Relaxed structures: MgCd2Zn3Se6

In MgCd2Zn3Se6, every Cd atom was replaced by Be, Sn, Hg or Pb. Each began in the structure of MgCd2Zn3Se6, and the atoms and the lattice relaxed within its symmetry.

MgPb2Zn3Se6 (P31m), held on the lattice of MgCd2Zn3Se6, relaxed in LDA:
{"group": "P31m", "cell": {"a": 7.021, "c": 6.728}, "sites": [["Mg", "1a", 0, 0, 0.4856], ["Pb", "2b", "1/3", "2/3", 0.4818], ["Se", "1a", 0, 0, 0.1222], ["Se", "2b", "1/3", "2/3", 0.0519], ["Se", "3c", 0, 0.6989, 0.6603], ["Zn", "3c", 0, 0.675, 0.0093]]}
